Relaxed structures: SiC2N4

In SiC2N4, one Si atom in 8 was replaced by Mo, Pt or Au. All runs used one cell of 56 atoms, in which the atoms and the lattice relaxed.

SiC2N4 (Pn-3m), relaxed in r2SCAN+D3(BJ)-ATM (our DFT code):
{"group": "Pn-3m", "origin": 2, "cell": {"a": 6.635}, "sites": [["C", "4b", 0, 0, 0], ["N", "8e", 0.1044, 0.1044, 0.1044], ["Si", "2a", 0.25, 0.25, 0.25]]}

SiC2N4 (Pn-3m), relaxed in HISS (our DFT code):
{"group": "Pn-3m", "origin": 2, "cell": {"a": 6.607}, "sites": [["C", "4b", 0, 0, 0], ["N", "8e", 0.104, 0.104, 0.104], ["Si", "2a", 0.25, 0.25, 0.25]]}

Mo substituting for Si in SiC2N4 (Pn-3m), 1 in 8, spin-polarized, relaxed in r2SCAN (our DFT code):
{"group": "I-43m", "cell": {"a": 13.415}, "sites": [["C", "8c", 0.1346, 0.1346, 0.1346], ["C", "24g", 0.1207, 0.1207, 0.6294], ["Mo", "2a", 0, 0, 0], ["N", "8c", 0.0826, 0.0826, 0.0826], ["N", "8c", 0.1865, 0.1865, 0.1865], ["N", "24g", 0.0715, 0.4276, 0.4276], ["N", "24g", 0.1689, 0.1689, 0.6873], ["Si", "6b", 0, 0, 0.5], ["Si", "8c", 0.2414, 0.2414, 0.7586]]}

Mo substituting for Si in SiC2N4 (Pn-3m), 1 in 8, spin-polarized, relaxed in PBEsol (our DFT code):
{"group": "I-43m", "cell": {"a": 13.462}, "sites": [["C", "8c", 0.1338, 0.1338, 0.1338], ["C", "24g", 0.1211, 0.1211, 0.629], ["Mo", "2a", 0, 0, 0], ["N", "8c", 0.0816, 0.0816, 0.0816], ["N", "8c", 0.1857, 0.1857, 0.1857], ["N", "24g", 0.0716, 0.4277, 0.4277], ["N", "24g", 0.1698, 0.1698, 0.6863], ["Si", "6b", 0, 0, 0.5], ["Si", "8c", 0.2422, 0.2422, 0.7578]]}

Mo substituting for Si in SiC2N4 (Pn-3m), 1 in 8, spin-polarized, relaxed in r2SCAN+D3(BJ)-ATM (our DFT code):
{"group": "I-43m", "cell": {"a": 13.402}, "sites": [["C", "8c", 0.1346, 0.1346, 0.1346], ["C", "24g", 0.1206, 0.1206, 0.6294], ["Mo", "2a", 0, 0, 0], ["N", "8c", 0.0826, 0.0826, 0.0826], ["N", "8c", 0.1865, 0.1865, 0.1865], ["N", "24g", 0.0714, 0.4275, 0.4275], ["N", "24g", 0.1688, 0.1688, 0.6875], ["Si", "6b", 0, 0, 0.5], ["Si", "8c", 0.2413, 0.2413, 0.7587]]}

Mo substituting for Si in SiC2N4 (Pn-3m), 1 in 8, spin-polarized, relaxed in HSE06 (our DFT code):
{"group": "I-43m", "cell": {"a": 13.403}, "sites": [["C", "8c", 0.1344, 0.1344, 0.1344], ["C", "24g", 0.1208, 0.1208, 0.6292], ["Mo", "2a", 0, 0, 0], ["N", "8c", 0.0825, 0.0825, 0.0825], ["N", "8c", 0.1861, 0.1861, 0.1861], ["N", "24g", 0.0717, 0.4275, 0.4275], ["N", "24g", 0.1691, 0.1691, 0.6867], ["Si", "6b", 0, 0, 0.5], ["Si", "8c", 0.2417, 0.2417, 0.7583]]}

Mo substituting for Si in SiC2N4 (Pn-3m), 1 in 8, spin-polarized, relaxed in HISS (our DFT code):
{"group": "I-43m", "cell": {"a": 13.348}, "sites": [["C", "8c", 0.1346, 0.1346, 0.1346], ["C", "24g", 0.1207, 0.1207, 0.6293], ["Mo", "2a", 0, 0, 0], ["N", "8c", 0.0828, 0.0828, 0.0828], ["N", "8c", 0.1862, 0.1862, 0.1862], ["N", "24g", 0.072, 0.4276, 0.4276], ["N", "24g", 0.169, 0.169, 0.6866], ["Si", "6b", 0, 0, 0.5], ["Si", "8c", 0.2415, 0.2415, 0.7585]]}

Pt substituting for Si in SiC2N4 (Pn-3m), 1 in 8, spin-polarized, relaxed in r2SCAN (our DFT code):
{"group": "I-43m", "cell": {"a": 13.444}, "sites": [["C", "8c", 0.1367, 0.1367, 0.1367], ["C", "24g", 0.1196, 0.1196, 0.6304], ["N", "8c", 0.0853, 0.0853, 0.0853], ["N", "8c", 0.1889, 0.1889, 0.1889], ["N", "24g", 0.0712, 0.4276, 0.4276], ["N", "24g", 0.1669, 0.1669, 0.6896], ["Pt", "2a", 0, 0, 0], ["Si", "6b", 0, 0, 0.5], ["Si", "8c", 0.2393, 0.2393, 0.7607]]}

Pt substituting for Si in SiC2N4 (Pn-3m), 1 in 8, spin-polarized, relaxed in r2SCAN+D3(BJ)-ATM (our DFT code):
{"group": "I-43m", "cell": {"a": 13.43}, "sites": [["C", "8c", 0.1367, 0.1367, 0.1367], ["C", "24g", 0.1195, 0.1195, 0.6305], ["N", "8c", 0.0852, 0.0852, 0.0852], ["N", "8c", 0.1889, 0.1889, 0.1889], ["N", "24g", 0.0711, 0.4276, 0.4276], ["N", "24g", 0.1667, 0.1667, 0.6898], ["Pt", "2a", 0, 0, 0], ["Si", "6b", 0, 0, 0.5], ["Si", "8c", 0.2392, 0.2392, 0.7608]]}

Pt substituting for Si in SiC2N4 (Pn-3m), 1 in 8, spin-polarized, relaxed in HSE06 (VASP):
{"group": "I-43m", "cell": {"a": 13.428}, "sites": [["C", "8c", 0.1364, 0.1364, 0.1364], ["C", "24g", 0.1198, 0.1198, 0.6303], ["N", "8c", 0.0849, 0.0849, 0.0849], ["N", "8c", 0.1885, 0.1885, 0.1885], ["N", "24g", 0.0715, 0.4278, 0.4278], ["N", "24g", 0.1674, 0.1674, 0.689], ["Pt", "2a", 0, 0, 0], ["Si", "6b", 0, 0, 0.5], ["Si", "8c", 0.2396, 0.2396, 0.7604]]}

Au substituting for Si in SiC2N4 (Pn-3m), 1 in 8, spin-polarized, relaxed in r2SCAN (our DFT code):
{"group": "I-43m", "cell": {"a": 13.472}, "sites": [["Au", "2a", 0, 0, 0], ["C", "8c", 0.1391, 0.1391, 0.1391], ["C", "24g", 0.1184, 0.1184, 0.6317], ["N", "8c", 0.0879, 0.0879, 0.0879], ["N", "8c", 0.1914, 0.1914, 0.1914], ["N", "24g", 0.071, 0.4278, 0.4278], ["N", "24g", 0.1646, 0.1646, 0.6922], ["Si", "6b", 0, 0, 0.5], ["Si", "8c", 0.237, 0.237, 0.763]]}

Au substituting for Si in SiC2N4 (Pn-3m), 1 in 8, spin-polarized, relaxed in PBEsol (our DFT code):
{"group": "I-43m", "cell": {"a": 13.518}, "sites": [["Au", "2a", 0, 0, 0], ["C", "8c", 0.1381, 0.1381, 0.1381], ["C", "24g", 0.1189, 0.1189, 0.6313], ["N", "8c", 0.0869, 0.0869, 0.0869], ["N", "8c", 0.1905, 0.1905, 0.1905], ["N", "24g", 0.0714, 0.428, 0.428], ["N", "24g", 0.1657, 0.1657, 0.6911], ["Si", "6b", 0, 0, 0.5], ["Si", "8c", 0.2381, 0.2381, 0.7619]]}

Au substituting for Si in SiC2N4 (Pn-3m), 1 in 8, spin-polarized, relaxed in r2SCAN+D3(BJ)-ATM (our DFT code):
{"group": "I-43m", "cell": {"a": 13.458}, "sites": [["Au", "2a", 0, 0, 0], ["C", "8c", 0.1391, 0.1391, 0.1391], ["C", "24g", 0.1184, 0.1184, 0.6317], ["N", "8c", 0.0879, 0.0879, 0.0879], ["N", "8c", 0.1914, 0.1914, 0.1914], ["N", "24g", 0.0709, 0.4277, 0.4277], ["N", "24g", 0.1645, 0.1645, 0.6924], ["Si", "6b", 0, 0, 0.5], ["Si", "8c", 0.237, 0.237, 0.763]]}

Au substituting for Si in SiC2N4 (Pn-3m), 1 in 8, spin-polarized, relaxed in HSE06 (our DFT code):
{"group": "I-43m", "cell": {"a": 13.452}, "sites": [["Au", "2a", 0, 0, 0], ["C", "8c", 0.1382, 0.1382, 0.1382], ["C", "24g", 0.119, 0.119, 0.631], ["N", "8c", 0.087, 0.087, 0.087], ["N", "8c", 0.1903, 0.1903, 0.1903], ["N", "24g", 0.0712, 0.4276, 0.4276], ["N", "24g", 0.1656, 0.1656, 0.6908], ["Si", "6b", 0, 0, 0.5], ["Si", "8c", 0.2379, 0.2379, 0.7621]]}

Au substituting for Si in SiC2N4 (Pn-3m), 1 in 8, spin-polarized, relaxed in HISS (our DFT code):
{"group": "I-43m", "cell": {"a": 13.384}, "sites": [["Au", "2a", 0, 0, 0], ["C", "8c", 0.1373, 0.1373, 0.1373], ["C", "24g", 0.1194, 0.1194, 0.6306], ["N", "8c", 0.0861, 0.0861, 0.0861], ["N", "8c", 0.1892, 0.1892, 0.1892], ["N", "24g", 0.0716, 0.4277, 0.4277], ["N", "24g", 0.1666, 0.1666, 0.6894], ["Si", "6b", 0, 0, 0.5], ["Si", "8c", 0.2388, 0.2388, 0.7612]]}
